Relaxed structures: AgCuAl2

The amount of In in AgCuAl2 was varied, by putting it in place of one Ag atom in cells of 32 and 16 atoms. In each cell the atoms and the lattice relaxed.

AgCuAl2 (Pmm2), relaxed in PBE (VASP):
{"group": "Pmm2", "cell": {"a": 2.897, "b": 4.244, "c": 4.997}, "sites": [["Ag", "1c", 0.5, 0, 0.1699], ["Al", "1b", 0, 0.5, 0.9862], ["Al", "1d", 0.5, 0.5, 0.5121], ["Cu", "1a", 0, 0, 0.6652]]}

AgCuAl2 (Pmm2), relaxed in PBEsol (SIESTA):
{"group": "Pmm2", "cell": {"a": 2.857, "b": 4.225, "c": 4.909}, "sites": [["Ag", "1c", 0.5, 0, 0.1693], ["Al", "1b", 0, 0.5, 0.9876], ["Al", "1d", 0.5, 0.5, 0.5112], ["Cu", "1a", 0, 0, 0.6652]]}

In substituting for Ag in AgCuAl2 (Pmm2), 12.5% In, relaxed in PBE (VASP):
{"group": "Imm2", "cell": {"a": 8.556, "b": 11.617, "c": 10.101}, "sites": [["Ag", "2a", 0, 0, 0.4123], ["Ag", "2a", 0, 0, 0.915], ["Ag", "2b", 0, 0.5, 0.4135], ["Ag", "4d", 0, 0.2505, 0.4136], ["Ag", "4d", 0, 0.2511, 0.9186], ["Al", "4c", 0.2392, 0, 0.2344], ["Al", "4c", 0.249, 0.5, 0.2438], ["Al", "8e", 0.2414, 0.127, 0.5134], ["Al", "8e", 0.2489, 0.2529, 0.746], ["Al", "8e", 0.2493, 0.3747, 0.504], ["Cu", "4d", 0, 0.1281, 0.6739], ["Cu", "4d", 0, 0.1304, 0.1644], ["Cu", "4d", 0, 0.3723, 0.1694], ["Cu", "4d", 0, 0.3742, 0.6636], ["In", "2b", 0, 0.5, 0.9094]]}

In substituting for Ag in AgCuAl2 (Pmm2), 12.5% In, relaxed in PBEsol (SIESTA):
{"group": "Imm2", "cell": {"a": 8.563, "b": 11.447, "c": 9.856}, "sites": [["Ag", "2a", 0, 0, 0.4153], ["Ag", "2a", 0, 0, 0.9153], ["Ag", "2b", 0, 0.5, 0.414], ["Ag", "4d", 0, 0.2499, 0.9178], ["Ag", "4d", 0, 0.2506, 0.4139], ["Al", "4c", 0.2401, 0, 0.2382], ["Al", "4c", 0.2489, 0.5, 0.2441], ["Al", "8e", 0.2422, 0.1276, 0.5108], ["Al", "8e", 0.249, 0.2527, 0.7464], ["Al", "8e", 0.2493, 0.3751, 0.5036], ["Cu", "4d", 0, 0.1269, 0.6717], ["Cu", "4d", 0, 0.128, 0.1649], ["Cu", "4d", 0, 0.3722, 0.1687], ["Cu", "4d", 0, 0.3742, 0.6638], ["In", "2b", 0, 0.5, 0.9124]]}

In substituting for Ag in AgCuAl2 (Pmm2), 25% In, relaxed in PBE (VASP):
{"group": "Fmm2", "cell": {"a": 8.518, "b": 11.576, "c": 10.443}, "sites": [["Ag", "4a", 0, 0, 0.7154], ["Ag", "8c", 0, 0.25, 0.7016], ["Al", "8b", 0.25, 0.25, 0.3743], ["Al", "8d", 0.2302, 0, 0.8952], ["Al", "16e", 0.2469, 0.1246, 0.6132], ["Cu", "8c", 0, 0.1265, 0.4601], ["Cu", "8c", 0, 0.1426, 0.9515], ["In", "4a", 0, 0, 0.2334]]}

In substituting for Ag in AgCuAl2 (Pmm2), 25% In, relaxed in r2SCAN (VASP):
{"group": "Fmm2", "cell": {"a": 8.484, "b": 11.417, "c": 10.233}, "sites": [["Ag", "4a", 0, 0, 0.7147], ["Ag", "8c", 0, 0.2497, 0.2033], ["Al", "8b", 0.25, 0.25, 0.3752], ["Al", "8d", 0.2338, 0, 0.8929], ["Al", "16e", 0.2456, 0.1252, 0.6142], ["Cu", "8c", 0, 0.1269, 0.4586], ["Cu", "8c", 0, 0.1392, 0.9536], ["In", "4a", 0, 0, 0.2279]]}

In substituting for Ag in AgCuAl2 (Pmm2), 25% In, relaxed in PBEsol (SIESTA):
{"group": "Fmm2", "cell": {"a": 8.587, "b": 11.408, "c": 10.068}, "sites": [["Ag", "4a", 0, 0, 0.7134], ["Ag", "8c", 0, 0.2498, 0.7065], ["Al", "8b", 0.25, 0.25, 0.3758], ["Al", "8d", 0.2358, 0, 0.8895], ["Al", "16e", 0.2439, 0.1261, 0.6153], ["Cu", "8c", 0, 0.1254, 0.4579], ["Cu", "8c", 0, 0.1369, 0.9567], ["In", "4a", 0, 0, 0.219]]}
